Relaxed structures from a DFT study of interstitial Ag in AlAs (F-43m)

They can include metastable forms and reference structures, such as a clean host or a free molecule. Learned potentials proposed many of the starting structures, and made any amorphous part.

A periodic cell (AgAl27As27, charge +1), relaxed in r2SCAN:
55
Lattice="-8.5181 0 8.5181 0 8.5181 8.5181 -8.5181 8.5181 0" pbc="T T T"
Al -2.827 2.825 0.026
Al -5.697 5.698 0.024
Al -8.522 8.514 0.011
Al -2.83 0.019 2.834
Al -0.022 2.825 2.831
Al -8.514 5.699 2.842
Al -5.703 8.513 2.839
Al -5.683 2.854 2.855
Al -2.85 5.686 2.853
As -4.269 4.276 4.272
As -7.108 7.11 4.276
As -9.951 9.952 4.273
Al -5.703 0.02 5.705
Al -8.513 2.83 5.71
Al -2.852 2.855 5.687
Al -5.687 5.689 5.691
Al -0.02 5.701 5.701
Al -8.527 8.533 5.67
Al -2.832 8.514 5.708
Al -11.279 5.772 5.776
Al -5.763 11.288 5.766
As -7.107 4.275 7.109
As -4.271 7.11 7.111
As -7.147 9.921 7.149
As -12.786 9.955 7.105
As -9.949 12.788 7.107
As -9.906 7.16 7.16
Al -5.707 2.831 8.517
Al -8.531 5.663 8.53
Al -2.836 5.701 8.519
Al -11.395 8.537 8.537
Al -5.666 8.535 8.527
Al -8.533 11.392 8.537
As -7.164 7.166 9.899
As -15.628 9.94 9.944
As -9.926 9.927 9.926
As -12.803 12.798 9.914
As -9.943 15.625 9.949
As -9.949 4.27 9.952
As -12.784 7.108 9.953
As -4.269 9.951 9.954
As -7.103 12.787 9.953
Al -5.781 5.779 11.275
Al -11.306 11.307 11.309
Al -8.536 8.539 11.396
As -9.95 7.109 12.787
As -12.788 9.914 12.794
As -7.104 9.954 12.788
As -15.667 12.791 12.774
Ag -12.82 12.825 12.808
As -9.911 12.793 12.805
As -12.788 15.666 12.785
As -9.937 9.939 15.635
As -15.622 15.622 15.627
As -12.773 12.786 15.667

A periodic cell (AgAl27As27, charge -1), relaxed in r2SCAN:
55
Lattice="-8.5181 0 8.5181 0 8.5181 8.5181 -8.5181 8.5181 0" pbc="T T T"
Al -0.009 0.013 0.013
Al -2.853 2.848 0.03
Al -5.693 5.702 0.037
Al -8.499 5.702 2.847
Al -2.853 0.035 2.852
Al -5.689 2.849 2.857
Al -0.029 2.85 2.858
Al -2.851 5.7 2.856
Al -5.691 8.507 2.852
As -4.273 4.283 4.276
As -7.117 7.127 4.284
As -9.953 9.953 4.271
Al -5.683 0.033 5.69
Al -2.856 2.849 5.693
Al -8.514 2.857 5.689
Al -11.341 5.708 5.715
Al -5.695 5.7 5.697
Al -0.033 5.697 5.698
Al -8.552 8.528 5.688
Al -2.852 8.508 5.696
Al -5.752 11.289 5.766
As -7.118 4.28 7.121
As -9.945 7.118 7.123
As -4.285 7.129 7.118
As -12.792 9.953 7.117
As -9.952 12.794 7.109
As -7.162 9.905 7.162
Al -5.686 2.856 8.518
Al -8.534 5.677 8.538
Al -2.847 5.704 8.502
Al -11.374 8.535 8.524
Al -8.538 11.373 8.537
Al -5.686 8.524 8.554
As -12.778 7.124 9.946
As -9.921 9.926 9.927
As -4.273 9.953 9.949
As -12.769 12.795 9.87
As -9.947 15.635 9.949
As -9.949 4.276 9.951
As -7.12 7.111 9.957
As -15.623 9.959 9.957
As -7.107 12.793 9.952
Al -5.704 5.705 11.346
Al -11.331 11.331 11.329
Al -8.52 8.533 11.383
As -9.943 7.122 12.785
As -12.792 9.888 12.794
As -7.112 9.953 12.796
Ag -12.817 12.727 12.827
As -15.704 12.779 12.813
As -9.872 12.794 12.771
As -12.782 15.71 12.79
As -9.953 9.959 15.624
As -15.626 15.635 15.628
As -12.805 12.786 15.707

A periodic cell (AgAl27As27, net moment 1 μB), relaxed in r2SCAN:
55
Lattice="-8.5181 0 8.5181 0 8.5181 8.5181 -8.5181 8.5181 0" pbc="T T T"
Al -2.838 2.836 0.026
Al -5.692 5.697 0.031
Al -8.524 8.519 0.013
Al -2.841 0.022 2.842
Al -0.024 2.837 2.842
Al -8.507 5.695 2.848
Al -5.692 8.509 2.847
Al -5.684 2.85 2.855
Al -2.848 5.691 2.852
As -4.27 4.279 4.273
As -7.111 7.116 4.279
As -9.951 9.951 4.269
Al -5.694 0.022 5.698
Al -8.513 2.84 5.7
Al -2.853 2.85 5.688
Al -5.691 5.693 5.694
Al -0.027 5.696 5.696
Al -8.532 8.535 5.677
Al -2.843 8.51 5.698
Al -11.303 5.742 5.755
Al -5.745 11.301 5.753
As -7.113 4.276 7.115
As -9.921 7.147 7.141
As -4.276 7.118 7.114
As -7.147 9.925 7.146
As -12.788 9.952 7.108
As -9.951 12.791 7.106
Al -5.696 2.84 8.516
Al -8.531 5.674 8.53
Al -2.844 5.698 8.511
Al -11.382 8.539 8.532
Al -5.676 8.535 8.532
Al -8.533 11.383 8.534
As -9.945 4.274 9.947
As -12.779 7.115 9.949
As -7.144 7.148 9.922
As -9.923 9.933 9.925
As -12.789 12.793 9.892
As -9.944 15.624 9.949
As -15.624 9.946 9.95
As -4.269 9.95 9.95
As -7.104 12.789 9.953
Al -5.753 5.747 11.3
Al -11.322 11.318 11.324
Al -8.531 8.54 11.387
As -9.945 7.115 12.785
As -12.789 9.902 12.793
As -7.106 9.951 12.791
As -15.684 12.787 12.788
Ag -12.811 12.809 12.805
As -9.892 12.791 12.792
As -12.786 15.685 12.787
As -9.945 9.945 15.629
As -15.624 15.624 15.628
As -12.785 12.787 15.686

A periodic cell (AgAl27As27, charge +1), relaxed in r2SCAN:
55
Lattice="-8.5181 0 8.5181 0 8.5181 8.5181 -8.5181 8.5181 0" pbc="T T T"
Al -5.658 5.678 0.026
Al -8.489 8.514 0.032
Al -2.88 5.681 2.841
Al -5.656 2.846 2.857
Al -8.488 5.677 2.861
Al -11.319 8.513 2.859
Al -5.663 8.515 2.856
Al -8.493 11.311 2.854
As -4.236 4.255 4.283
As -7.074 7.103 4.275
As -9.919 9.942 4.282
Al -8.497 2.847 5.694
Al -11.327 5.681 5.69
Al -5.66 5.678 5.686
Al -14.163 8.533 5.708
Al -8.492 8.517 5.683
Al -2.859 8.547 5.74
Al -11.328 11.363 5.701
Al -5.585 11.277 5.765
Al -8.479 14.202 5.766
As -7.067 4.258 7.11
As -9.931 7.125 7.1
As -4.232 7.08 7.117
As -7.085 9.928 7.124
As -12.751 9.959 7.118
As -9.916 12.777 7.127
Al -8.509 5.686 8.465
Al -11.338 8.537 8.53
Al -5.607 8.548 8.489
Al -2.887 11.272 8.465
Al -14.167 11.367 8.538
Al -8.488 11.367 8.543
Al -11.32 14.199 8.55
As -10.008 4.2 9.854
As -12.763 7.122 9.939
As -7.037 7.169 9.912
As -15.581 9.942 9.947
As -9.927 9.963 9.946
As -4.242 9.924 9.969
As -12.747 12.782 9.955
As -7.07 12.781 9.958
As -9.904 15.618 9.963
Ag -8.496 5.595 11.367
Al -8.496 8.598 11.378
Al -11.329 11.372 11.382
Al -14.112 14.206 11.39
As -9.953 7.16 12.837
As -12.743 9.929 12.783
As -7.059 9.956 12.811
As -9.911 12.786 12.798
As -12.741 15.64 12.811
As -15.502 12.718 12.89
As -9.9 9.925 15.628
As -12.752 12.79 15.633
As -15.574 15.637 15.65

A periodic cell (AgAl27As27, net moment 1 μB), relaxed in r2SCAN with forces of up to 0.18 eV/Å left:
55
Lattice="-8.5181 0 8.5181 0 8.5181 8.5181 -8.5181 8.5181 0" pbc="T T T"
Al -5.707 8.525 2.826
As -4.27 4.324 4.239
As -7.124 7.109 4.246
As -9.91 9.961 4.255
Ag -4.407 1.459 4.404
Al -5.702 5.7 5.661
Al -0.044 5.68 5.659
Al -8.527 8.523 5.67
Al -2.87 8.524 5.655
Al -11.303 11.422 5.734
Al -5.714 11.368 5.664
As -7.118 4.263 7.067
As -9.961 7.1 7.073
As -4.284 7.11 7.08
As -7.13 9.955 7.091
As -9.942 12.824 7.142
As -12.805 9.933 7.157
Al -5.718 2.857 8.519
Al -8.538 5.673 8.488
Al -2.886 5.709 8.526
Al -11.367 8.496 8.517
Al -5.705 8.525 8.485
Al -0.061 8.539 8.534
Al -8.543 11.346 8.518
Al -5.695 14.195 8.519
As -9.957 4.263 9.91
As -12.806 7.102 9.926
As -7.119 7.099 9.907
As -15.644 9.946 9.925
As -9.967 9.941 9.923
As -4.285 9.965 9.86
As -12.807 12.788 9.925
As -7.16 12.815 9.918
As -9.977 15.632 9.942
Al -8.526 2.854 11.338
Al -11.364 5.696 11.327
Al -5.718 5.667 11.338
Al -8.554 8.499 11.321
Al -2.868 8.531 11.341
Al -11.389 11.363 11.34
Al -5.742 11.41 11.273
Al -8.559 14.22 11.362
As -9.961 7.106 12.759
As -7.189 9.924 12.765
As -12.81 9.953 12.762
As -15.653 12.793 12.771
As -9.971 12.788 12.756
As -12.821 15.577 12.774
Al -8.561 11.37 14.179
Al -11.387 14.183 14.187
Al -14.321 16.92 14.281
As -9.964 9.944 15.588
As -12.817 12.79 15.604
As -15.719 15.574 15.679
Al -11.374 11.37 16.988

A periodic cell (AgAl27As27, charge -1), relaxed in r2SCAN with forces of up to 0.13 eV/Å left:
55
Lattice="-8.5181 0 8.5181 0 8.5181 8.5181 -8.5181 8.5181 0" pbc="T T T"
Al -2.849 2.833 0.016
Al -8.515 8.509 0.007
Al -2.861 5.629 2.821
Al -11.353 8.515 2.843
Al -5.715 8.491 2.826
Al -8.516 11.352 2.841
As -4.272 4.247 4.263
As -7.113 7.086 4.255
As -9.936 9.938 4.26
Al -11.365 5.681 5.687
Al -5.663 5.7 5.696
Al -14.19 8.509 5.682
Al -8.523 8.511 5.679
Al -11.357 11.352 5.678
Al -5.715 11.353 5.698
Al -8.508 14.16 5.688
As -7.191 4.186 7.006
As -4.141 7.228 6.989
As -9.942 7.088 7.094
As -12.788 9.941 7.097
As -7.104 9.926 7.101
As -9.946 12.777 7.1
Al -8.499 5.702 8.541
Al -11.375 8.496 8.485
Al -5.679 8.486 8.523
Al -8.511 11.357 8.483
Al -11.371 14.19 8.534
Al -5.684 14.186 8.515
Ag -5.627 5.668 8.568
Al -14.165 11.374 8.552
As -9.929 9.919 9.808
As -9.934 4.248 9.93
As -12.782 7.09 9.935
As -15.617 9.939 9.929
As -4.258 9.934 9.943
As -7.103 12.768 9.931
As -9.93 15.617 9.94
As -7.205 7.229 10.065
As -12.604 12.637 10.118
Al -5.669 11.351 11.348
Al -14.181 14.19 11.352
Al -8.518 14.195 11.35
Al -8.882 8.821 11.684
Al -11.036 10.976 11.683
As -9.948 6.955 12.771
As -12.911 9.917 12.792
As -7.036 9.94 12.778
As -15.612 12.772 12.776
As -9.932 12.839 12.789
As -12.772 15.619 12.788
Al -11.036 8.819 13.84
Al -8.668 11.194 14.052
As -12.783 12.767 15.618
As -15.622 15.612 15.612
As -9.941 9.939 15.684

A periodic cell (AgAl27As27, charge +1), relaxed in r2SCAN with forces of up to 0.11 eV/Å left:
55
Lattice="-8.5181 0 8.5181 0 8.5181 8.5181 -8.5181 8.5181 0" pbc="T T T"
Al -5.63 2.858 2.854
Al -8.456 5.687 2.864
As -4.213 4.298 4.245
As -9.984 9.889 4.156
As -7.035 7.123 4.257
Al -8.46 2.851 5.685
Al -2.836 2.864 5.662
Al -11.283 5.686 5.693
Al -5.637 5.689 5.676
Al -14.144 8.543 5.685
Al -8.462 8.5 5.682
Ag -8.468 11.282 5.685
As -7.043 4.273 7.096
As -9.887 7.123 7.11
As -4.194 7.098 7.081
As -12.718 9.953 7.101
As -9.921 12.858 7.147
As -6.941 9.888 7.206
Al -11.292 2.856 8.515
Al -14.132 5.712 8.534
Al -8.466 5.686 8.504
Al -16.979 8.544 8.521
Al -11.301 8.545 8.524
Al -14.15 11.367 8.507
Al -5.545 8.438 8.603
Al -8.443 11.381 8.578
Al -11.354 14.245 8.575
As -9.898 4.296 9.93
As -12.719 7.135 9.943
As -15.556 9.954 9.941
As -9.881 9.953 9.945
As -4.203 9.97 9.944
As -12.722 12.76 9.944
As -9.858 15.612 9.935
As -7.066 7.096 9.952
As -7.024 12.814 9.956
Al -8.476 2.864 11.306
Al -2.864 8.434 11.285
Al -14.093 14.241 11.312
Al -11.306 5.713 11.353
Al -14.138 8.543 11.361
Al -8.459 8.547 11.37
Al -11.288 11.37 11.375
As -15.527 12.858 12.743
As -9.895 7.134 12.769
As -12.719 9.954 12.782
As -7.039 9.957 12.785
As -9.876 12.789 12.789
As -12.731 15.609 12.806
Al -8.466 5.768 14.206
Al -11.297 8.548 14.204
Al -14.085 11.382 14.219
As -9.879 9.955 15.623
As -12.71 12.813 15.641
As -15.546 15.648 15.637

A periodic cell (AgAl27As27, charge -1), relaxed in r2SCAN with forces of up to 0.18 eV/Å left:
55
Lattice="-8.5181 0 8.5181 0 8.5181 8.5181 -8.5181 8.5181 0" pbc="T T T"
Al -5.668 2.904 2.844
Al -8.493 5.724 2.847
Al -0.104 2.893 2.863
As -4.278 4.322 4.273
As -7.069 7.15 4.261
As -9.948 9.9 4.254
Al -0.893 4.812 4.761
Al -2.807 2.883 5.615
Al -5.632 0.09 5.723
Al -8.493 2.871 5.696
Al -11.349 5.725 5.692
Al -5.676 5.718 5.692
Al -8.509 8.533 5.676
Ag -7.537 13.53 6.5
As -7.076 4.3 7.111
As -4.234 7.132 7.111
As -9.932 7.154 7.113
As -12.732 10.024 7.108
As -7.082 9.965 7.095
As -10.004 12.725 7.189
Al -11.358 2.9 8.506
Al -8.499 5.722 8.5
Al -11.341 8.587 8.542
Al -5.649 8.557 8.525
Al -14.176 11.389 8.542
Al -11.332 14.242 8.542
Al -8.479 0.089 8.565
Al -14.142 5.852 8.575
Al -8.492 11.372 8.553
As -9.93 4.324 9.88
As -7.07 7.136 9.936
As -7.062 12.853 9.925
As -9.908 15.662 9.936
As -12.693 7.171 10.019
As -15.621 10.027 9.981
As -9.886 9.957 9.98
As -4.24 9.987 9.951
As -12.728 12.816 9.955
Al -5.625 5.729 11.342
Al -11.287 5.715 11.409
Al -8.471 8.54 11.392
Al -14.174 8.591 11.362
Al -11.313 11.389 11.381
Al -11.36 17.028 11.357
As -15.484 12.694 12.629
As -9.869 7.183 12.823
As -12.712 9.953 12.807
As -7.06 9.995 12.782
As -9.908 12.828 12.8
As -12.784 15.662 12.802
Al -11.303 8.536 14.221
Al -14.147 11.367 14.189
As -9.927 9.992 15.644
As -12.798 12.855 15.637
As -15.502 15.848 15.734

A periodic cell (AgAl27As27, charge -1), relaxed in r2SCAN:
55
Lattice="-8.5181 0 8.5181 0 8.5181 8.5181 -8.5181 8.5181 0" pbc="T T T"
Al -8.502 11.343 2.848
Al -2.834 5.67 2.855
As -7.083 7.085 4.25
As -4.24 4.249 4.26
As -9.918 9.931 4.257
Al -5.643 5.672 5.664
Al -14.172 8.504 5.668
Al -8.494 8.522 5.665
Al -2.84 8.476 5.662
Al -11.341 11.345 5.681
Al -5.693 11.334 5.666
Al -8.507 14.185 5.68
Al -8.847 3.141 5.995
Al -10.999 5.295 6.019
As -7.003 4.255 7.088
As -4.248 7.085 7.098
As -9.919 7.181 7.101
As -12.764 9.933 7.106
As -7.09 9.927 7.093
As -9.924 12.768 7.098
Al -11.085 3.079 8.237
Al -8.713 5.455 8.304
Al -11.355 8.521 8.525
Al -5.662 8.517 8.531
Al -14.174 11.343 8.522
Al -8.508 11.345 8.516
Al -11.344 14.183 8.517
Al -5.697 14.19 8.529
Al -8.5 17.001 8.524
As -7.2 6.999 9.819
As -4.144 10.044 9.837
As -12.77 7.086 9.938
As -15.609 9.93 9.932
As -9.93 9.923 9.931
As -12.773 12.773 9.937
As -7.085 12.762 9.934
As -9.93 15.61 9.938
As -9.932 4.251 10.009
Al -11.357 11.333 11.326
Al -8.491 14.19 11.321
Al -14.186 8.507 11.353
Al -8.486 8.525 11.366
Ag -5.645 8.484 11.412
Al -5.671 11.32 11.365
Al -14.164 14.209 11.377
Al -11.359 17.015 11.377
As -9.913 12.759 12.649
As -9.922 7.087 12.771
As -12.766 9.929 12.773
As -15.605 12.773 12.769
As -7.2 10.061 12.9
As -12.597 15.467 12.951
As -9.935 9.816 15.613
As -12.879 12.755 15.63
As -15.605 15.608 15.614

A periodic cell (AgAl64As64, charge +1), relaxed in r2SCAN:
129
Lattice="-11.3574 0 11.3574 0 11.3574 11.3574 -11.3574 11.3574 0" pbc="T T T"
Al -2.83 2.825 0.007
Al -5.656 5.653 0.017
Al -8.531 8.529 0.013
Al -11.362 11.357 0.006
Al -5.671 2.835 2.841
Al -0.005 2.825 2.832
Al -8.514 5.677 2.842
Al -2.839 5.667 2.841
Al -11.355 8.518 2.842
Al -5.679 8.512 2.843
Al -14.188 11.357 2.833
Al -8.523 11.351 2.842
As -4.26 4.257 4.261
As -7.097 7.095 4.26
As -9.934 9.931 4.262
As -12.776 12.772 4.26
Al -5.658 0.011 5.659
Al -8.515 2.84 5.68
Al -2.839 2.835 5.673
Al -11.354 5.677 5.682
Al -5.679 5.676 5.68
Al -0.016 5.653 5.657
Al -14.182 8.529 5.665
Al -8.515 8.511 5.681
Al -2.842 8.512 5.68
Al -11.355 11.351 5.674
Al -5.68 11.351 5.682
Al -8.534 14.177 5.663
As -7.097 4.257 7.098
As -9.936 7.096 7.099
As -4.258 7.095 7.098
As -12.772 9.935 7.099
As -7.098 9.934 7.099
As -15.615 12.779 7.098
As -9.938 12.769 7.098
As -12.781 15.612 7.096
Al -8.535 0.01 8.535
Al -11.355 2.836 8.524
Al -5.679 2.839 8.517
Al -14.179 5.656 8.538
Al -8.515 5.676 8.516
Al -2.841 5.677 8.516
Al -11.353 8.512 8.517
Al -5.68 8.512 8.516
Al -0.012 8.531 8.533
Al -14.176 11.374 8.505
Al -8.515 11.35 8.516
Al -2.84 11.351 8.524
Al -11.374 14.176 8.503
Al -5.661 14.176 8.536
Al -16.941 8.604 8.609
Al -8.601 16.944 8.602
As -9.934 4.258 9.935
As -12.772 7.095 9.94
As -7.098 7.095 9.937
As -9.933 9.932 9.934
As -4.261 9.931 9.935
As -18.456 12.779 9.938
As -12.776 12.778 9.944
As -7.096 12.769 9.939
As -15.62 15.619 9.934
As -12.78 18.455 9.937
As -15.559 9.992 9.996
As -9.988 15.563 9.989
Al -8.523 2.836 11.356
Al -11.355 5.668 11.356
Al -5.68 5.677 11.355
Al -14.176 8.501 11.378
Al -8.516 8.512 11.354
Al -2.84 8.518 11.356
Al -11.35 11.35 11.35
Al -17.05 11.375 11.379
Al -5.672 11.351 11.357
Al -14.202 14.202 11.354
Al -8.502 14.176 11.375
Al -11.375 17.048 11.376
As -12.776 4.256 12.777
As -15.614 7.094 12.782
As -9.939 7.095 12.772
As -18.456 9.935 12.782
As -12.778 9.947 12.777
As -7.098 9.935 12.773
As -21.292 12.772 12.776
As -15.611 12.779 12.779
As -9.945 12.779 12.776
As -4.258 12.772 12.777
As -18.457 15.613 12.773
As -12.778 15.613 12.779
As -7.096 15.612 12.782
As -15.617 18.455 12.774
As -9.936 18.454 12.781
As -12.775 21.288 12.777
Al -8.537 5.657 14.18
Al -11.379 8.501 14.175
Al -5.663 8.531 14.183
Al -14.204 11.351 14.204
Al -8.504 11.376 14.175
Al -17.05 14.179 14.183
Al -11.353 14.203 14.203
Al -14.182 17.048 14.183
As -12.782 7.094 15.615
As -15.621 9.932 15.621
As -9.999 9.996 15.556
As -18.457 12.77 15.616
As -12.78 12.779 15.611
As -7.097 12.779 15.616
As -21.299 15.605 15.609
As -15.573 15.57 15.573
As -9.933 15.619 15.621
As -18.464 18.457 15.583
As -12.773 18.454 15.618
As -15.609 21.295 15.611
Al -8.613 8.609 16.938
Al -16.959 16.956 16.961
Al -11.38 11.376 17.051
Al -14.182 14.179 17.051
As -21.331 18.453 18.447
As -12.781 9.935 18.456
As -15.615 12.77 18.458
As -9.937 12.779 18.456
As -18.456 15.581 18.458
As -12.772 15.613 18.458
Ag -18.478 18.483 18.467
As -15.583 18.454 18.464
As -18.455 21.329 18.453
As -12.775 12.772 21.294
As -15.607 15.604 21.301
As -18.447 18.45 21.33
As -21.298 21.295 21.3

A periodic cell (AgAl64As64, charge -1), relaxed in r2SCAN:
129
Lattice="-11.3574 0 11.3574 0 11.3574 11.3574 -11.3574 11.3574 0" pbc="T T T"
Al -5.676 5.666 0.024
Al -8.525 8.517 0.032
Al -11.354 11.354 -0.002
Al -2.835 5.674 2.837
Al -5.679 8.512 2.837
Al -14.194 11.353 2.839
Al -11.353 14.193 2.84
As -4.254 4.25 4.257
As -7.097 7.095 4.259
As -9.941 9.937 4.254
As -12.775 12.776 4.253
Al -5.67 0.027 5.673
Al -5.676 5.673 5.678
Al -0.023 5.666 5.68
Al -14.156 8.518 5.668
Al -8.519 8.515 5.676
Al -2.835 8.512 5.681
Al -11.362 11.358 5.678
Al -5.68 11.359 5.682
Al -14.187 14.184 5.682
Al -8.522 14.159 5.673
As -7.097 4.255 7.098
As -9.936 7.095 7.097
As -4.257 7.095 7.099
As -12.768 9.944 7.098
As -7.097 9.935 7.098
As -15.606 12.78 7.099
As -9.946 12.767 7.097
As -12.781 15.604 7.101
Al -8.516 0.025 8.52
Al -14.17 5.672 8.514
Al -8.517 5.673 8.518
Al -11.358 8.513 8.515
Al -5.675 8.515 8.52
Al -0.03 8.514 8.528
Al -14.183 11.364 8.511
Al -8.515 11.358 8.515
Al -17.035 14.187 8.516
Al -11.379 14.167 8.512
Al -5.673 14.161 8.524
Al -14.189 17.034 8.518
Al -16.994 8.552 8.553
Al -8.586 16.958 8.591
As -9.938 4.252 9.941
As -12.771 7.097 9.941
As -7.096 7.095 9.937
As -9.937 9.937 9.937
As -4.253 9.935 9.943
As -18.452 12.78 9.945
As -12.779 12.768 9.944
As -7.098 12.767 9.947
As -15.612 15.612 9.939
As -12.783 18.452 9.948
As -15.588 9.963 9.965
As -9.991 15.562 9.99
Al -11.357 5.676 11.359
Al -14.189 8.504 11.365
Al -8.515 8.512 11.358
Al -11.36 11.35 11.362
Al -17.043 11.364 11.371
Al -5.677 11.357 11.363
Al -19.868 14.186 11.363
Al -14.195 14.184 11.362
Al -8.51 14.17 11.378
Al -17.034 17.035 11.362
Al -11.383 17.038 11.385
Al -14.184 19.867 11.367
As -12.774 4.255 12.776
As -15.611 7.094 12.782
As -9.94 7.096 12.773
As -18.454 9.941 12.784
As -12.777 9.927 12.778
As -7.099 9.942 12.769
As -21.296 12.777 12.776
As -15.614 12.77 12.779
As -9.94 12.767 12.781
As -4.252 12.777 12.776
As -18.45 15.606 12.771
As -12.778 15.6 12.78
As -7.1 15.605 12.783
As -15.603 18.451 12.769
As -9.947 18.452 12.784
As -12.774 21.301 12.775
Al -8.512 5.67 14.171
Al -11.364 8.503 14.191
Al -5.666 8.517 14.16
Al -19.873 11.358 14.19
Al -14.192 11.351 14.195
Al -8.509 11.361 14.188
Al -17.041 14.176 14.183
Al -11.359 14.184 14.197
Al -5.68 14.185 14.191
Al -14.176 17.036 14.178
Al -8.517 17.035 14.192
Al -11.365 19.868 14.187
As -18.443 18.457 15.541
As -12.78 7.094 15.613
As -15.616 9.936 15.617
As -9.963 9.959 15.593
As -18.454 12.767 15.607
As -12.776 12.77 15.616
As -7.098 12.78 15.608
As -21.288 15.616 15.619
As -15.577 15.577 15.579
As -9.938 15.612 15.614
As -12.767 18.451 15.603
As -15.615 21.289 15.617
Al -8.547 8.55 16.997
Al -11.368 11.363 17.045
Al -14.181 14.176 17.042
Al -8.515 14.188 17.037
Al -16.983 16.986 16.983
Al -11.361 17.035 17.036
As -15.541 18.458 18.443
As -12.782 9.941 18.457
As -15.606 12.768 18.457
As -9.943 12.779 18.455
As -18.458 15.538 18.458
As -12.77 15.606 18.453
As -21.366 18.449 18.467
Ag -18.476 18.401 18.483
As -18.45 21.367 18.453
Al -14.189 11.357 19.876
Al -11.36 14.188 19.871
As -12.774 12.776 21.297
As -15.617 15.617 21.289
As -21.29 21.29 21.291
As -18.465 18.451 21.369
Al -14.195 14.194 22.711

A periodic cell (AgAl64As64, net moment 1 μB), relaxed in r2SCAN:
129
Lattice="-11.3574 0 11.3574 0 11.3574 11.3574 -11.3574 11.3574 0" pbc="T T T"
Al -5.666 5.661 0.026
Al -8.527 8.521 0.026
Al -2.838 5.67 2.84
Al -5.679 8.512 2.84
Al -8.516 11.355 2.838
Al -11.357 14.188 2.838
As -4.257 4.249 4.26
As -7.098 7.094 4.259
As -9.942 9.935 4.254
As -12.775 12.772 4.257
Al -5.667 0.019 5.669
Al -5.677 5.673 5.679
Al -0.024 5.661 5.668
Al -14.169 8.521 5.669
Al -8.519 8.515 5.677
Al -2.838 8.512 5.68
Al -11.358 11.355 5.68
Al -5.679 11.354 5.68
Al -14.19 14.186 5.68
Al -8.527 14.164 5.67
As -7.097 4.254 7.098
As -9.937 7.095 7.098
As -4.258 7.094 7.099
As -12.772 9.94 7.1
As -7.098 9.934 7.099
As -15.61 12.778 7.1
As -9.944 12.77 7.102
As -12.78 15.607 7.101
Al -8.526 0.02 8.527
Al -14.17 5.663 8.528
Al -8.517 5.674 8.518
Al -11.357 8.513 8.517
Al -5.676 8.515 8.52
Al -0.024 8.521 8.529
Al -14.177 11.371 8.511
Al -8.516 11.354 8.518
Al -2.837 11.354 8.519
Al -17.036 14.19 8.517
Al -11.374 14.176 8.513
Al -5.667 14.164 8.528
Al -14.193 17.033 8.518
Al -16.963 8.576 8.586
Al -8.581 16.96 8.585
As -9.936 4.249 9.938
As -12.772 7.098 9.945
As -7.097 7.095 9.938
As -9.938 9.934 9.938
As -4.253 9.934 9.943
As -18.453 12.778 9.943
As -12.777 12.775 9.944
As -7.101 12.77 9.945
As -15.616 15.612 9.937
As -12.78 18.451 9.943
As -15.575 9.983 9.98
As -9.984 15.575 9.982
Al -11.356 5.67 11.357
Al -14.184 8.509 11.369
Al -8.516 8.513 11.357
Al -17.043 11.373 11.378
Al -11.358 11.354 11.358
Al -5.677 11.354 11.358
Al -19.873 14.187 11.362
Al -14.195 14.193 11.359
Al -8.514 14.178 11.372
Al -2.836 14.188 11.359
Al -17.035 17.033 11.359
Al -11.378 17.04 11.379
Al -14.189 19.867 11.363
Al -11.357 22.709 11.358
As -12.776 4.254 12.777
As -15.608 7.098 12.782
As -9.944 7.098 12.772
As -18.453 9.939 12.782
As -12.778 9.937 12.777
As -7.099 9.94 12.773
As -21.295 12.771 12.777
As -15.611 12.778 12.78
As -9.943 12.775 12.777
As -4.256 12.772 12.777
As -18.452 15.607 12.773
As -12.779 15.609 12.78
As -7.101 15.606 12.781
As -15.61 18.451 12.772
As -9.942 18.45 12.782
As -12.775 21.294 12.777
Al -8.527 5.663 14.171
Al -11.371 8.508 14.183
Al -5.667 8.521 14.171
Al -14.196 11.354 14.197
Al -8.511 11.371 14.179
Al -17.041 14.18 14.184
Al -11.359 14.193 14.196
Al -5.678 14.187 14.193
Al -14.18 17.041 14.181
Al -8.517 17.033 14.195
Al -11.362 19.868 14.191
Al -14.193 22.71 14.195
As -12.78 7.097 15.61
As -15.615 9.934 15.616
As -9.983 9.983 15.575
As -18.452 12.77 15.611
As -12.78 12.778 15.612
As -7.099 12.777 15.61
As -21.293 15.612 15.617
As -15.578 15.581 15.578
As -9.937 15.613 15.616
As -18.458 18.454 15.559
As -12.771 18.451 15.611
As -15.616 21.29 15.617
Al -8.586 8.58 16.961
Al -11.378 11.374 17.044
Al -14.184 14.181 17.041
Al -8.516 14.19 17.036
Al -16.979 16.974 16.98
Al -11.358 17.033 17.036
As -12.781 9.939 18.454
As -15.609 12.769 18.453
As -9.942 12.778 18.453
As -18.456 15.557 18.457
As -12.771 15.607 18.453
As -21.351 18.452 18.454
Ag -18.474 18.469 18.468
As -15.559 18.454 18.458
As -18.455 21.348 18.454
Al -11.36 14.188 19.876
As -12.776 12.771 21.297
As -15.616 15.612 21.295
As -21.291 21.289 21.293
As -18.453 18.451 21.352
